Relaxed structures: FeMoSi2

Films of FeMoSi2 with (001) faces were cut to different thicknesses. Each has the bulk's composition, and bare surfaces. Indices refer to the conventional cell of the ordered crystal (P21). The in-plane lattice was held at the bulk's, and all atoms relaxed.

The (001) surface of FeMoSi2 (P21), 4.7 Å film, spin-polarized, relaxed in PBEsol (GPAW):
8
Lattice="4.6327 0 0 0 4.6608 0 0 0 16.4749" pbc="T T F"
Mo 3.95 2.904 6.6
Si 3.016 0.586 6.771
Si 1.601 2.643 7.514
Fe 0.7 0.394 7.66
Fe 3.016 4.076 8.815
Si 3.917 1.826 8.961
Si 0.699 3.883 9.704
Mo 1.633 1.565 9.875
